Relaxed structures: YNbAsO

Films of YNbAsO with (100) faces were cut to different thicknesses. Each has the bulk's composition, and bare surfaces. Indices refer to the conventional cell of the ordered crystal (P4/nmm). The in-plane lattice was held at the bulk's, and all atoms relaxed.

YNbAsO (P4/nmm), relaxed in PBEsol:
{"group": "P4/nmm", "origin": 2, "cell": {"a": 3.926, "c": 8.872}, "sites": [["As", "2c", 0.25, 0.25, 0.1999], ["Nb", "2a", 0.25, 0.75, 0], ["O", "2b", 0.25, 0.75, 0.5], ["Y", "2c", 0.25, 0.25, 0.6213]]}

The (100) surface of YNbAsO (P4/nmm), 3.9 Å film, relaxed in r2SCAN:
8
Lattice="3.956 0 0 0 9.0211 0 0 0 14.9629" pbc="T T F"
As 1.978 7.806 5.82
Nb 0 0.392 6.63
O 0 3.66 6.882
Y 0 5.848 7.131
Y 1.978 3.173 7.832
O 1.978 5.362 8.081
Nb 1.978 8.63 8.333
As 0 1.215 9.143

The (100) surface of YNbAsO (P4/nmm), 3.9 Å film, relaxed in PBEsol:
8
Lattice="3.9256 0 0 0 8.8716 0 0 0 14.9629" pbc="T T F"
As 1.963 7.736 5.788
Nb 0 0.44 6.646
O 0 3.552 6.915
Y 0 5.769 7.09
Y 1.963 3.102 7.873
O 1.963 5.319 8.048
Nb 1.963 8.431 8.317
As 0 1.135 9.175

The (100) surface of YNbAsO (P4/nmm), 5.9 Å film, relaxed in r2SCAN:
12
Lattice="3.956 0 0 0 9.0211 0 0 0 16.9257" pbc="T T F"
As 1.978 7.348 6.358
O 0 4.352 6.534
Nb 0 8.928 6.574
Y 1.978 3.471 6.661
As 0 1.793 8.463
O 1.978 4.636 8.463
Y 0 5.66 8.463
Nb 1.978 8.975 8.463
Y 1.978 3.471 10.265
O 0 4.352 10.391
Nb 0 8.928 10.351
As 1.978 7.348 10.568

The (100) surface of YNbAsO (P4/nmm), 5.9 Å film, relaxed in PBEsol:
12
Lattice="3.9256 0 0 0 8.8716 0 0 0 16.9257" pbc="T T F"
As 1.963 7.2 6.362
O 0 4.286 6.539
Nb 0 8.786 6.582
Y 1.963 3.401 6.678
As 0 1.785 8.463
O 1.963 4.567 8.463
Y 0 5.593 8.463
Nb 1.963 8.825 8.463
Y 1.963 3.401 10.247
Nb 0 8.786 10.343
O 0 4.286 10.386
As 1.963 7.2 10.564

The (100) surface of YNbAsO (P4/nmm), 7.9 Å film, relaxed in r2SCAN:
16
Lattice="3.956 0 0 0 9.0211 0 0 0 18.8886" pbc="T T F"
As 1.978 7.303 6.356
O 0 4.33 6.513
Nb 0 8.866 6.559
Y 1.978 3.432 6.701
As 0 1.765 8.386
Y 0 5.607 8.37
O 1.978 4.555 8.506
Nb 1.978 8.948 8.472
Nb 0 0.073 10.417
O 0 4.466 10.382
Y 1.978 3.414 10.518
As 1.978 7.256 10.502
Y 0 5.589 12.187
Nb 1.978 0.155 12.33
O 1.978 4.691 12.375
As 0 1.718 12.532

The (100) surface of YNbAsO (P4/nmm), 7.9 Å film, relaxed in PBEsol:
16
Lattice="3.9256 0 0 0 8.8716 0 0 0 18.8886" pbc="T T F"
As 1.963 7.166 6.389
O 0 4.262 6.521
Nb 0 8.746 6.573
Y 1.963 3.366 6.725
As 0 1.767 8.41
Y 0 5.537 8.379
O 1.963 4.482 8.516
Nb 1.963 8.817 8.478
Nb 0 0.055 10.41
O 0 4.39 10.373
Y 1.963 3.334 10.509
As 1.963 7.104 10.478
Y 0 5.506 12.163
Nb 1.963 0.125 12.315
O 1.963 4.609 12.367
As 0 1.706 12.5

The (100) surface of YNbAsO (P4/nmm), 9.8 Å film, relaxed in r2SCAN:
20
Lattice="3.956 0 0 0 9.0211 0 0 0 20.8514" pbc="T T F"
As 1.978 7.366 6.342
O 0 4.362 6.508
Nb 0 8.9 6.588
Y 1.978 3.473 6.679
As 0 1.801 8.417
Y 0 5.631 8.427
O 1.978 4.582 8.48
Nb 1.978 8.982 8.5
Nb 0 0.018 10.426
Y 1.978 3.438 10.426
O 0 4.515 10.426
As 1.978 7.181 10.426
As 0 1.801 12.434
O 1.978 4.582 12.372
Y 0 5.631 12.424
Nb 1.978 8.982 12.351
Y 1.978 3.473 14.172
O 0 4.362 14.343
Nb 0 8.9 14.263
As 1.978 7.366 14.509

The (100) surface of YNbAsO (P4/nmm), 9.8 Å film, relaxed in PBEsol:
20
Lattice="3.9256 0 0 0 8.8716 0 0 0 20.8514" pbc="T T F"
As 1.963 7.218 6.386
O 0 4.28 6.521
Nb 0 8.777 6.608
Y 1.963 3.391 6.711
Y 0 5.557 8.433
As 0 1.794 8.45
O 1.963 4.508 8.491
Nb 1.963 8.838 8.508
Nb 0 0.007 10.426
Y 1.963 3.374 10.426
O 0 4.452 10.426
As 1.963 7.04 10.426
Nb 1.963 8.838 12.343
As 0 1.794 12.401
O 1.963 4.508 12.361
Y 0 5.557 12.419
Y 1.963 3.391 14.14
Nb 0 8.777 14.243
O 0 4.28 14.33
As 1.963 7.218 14.466
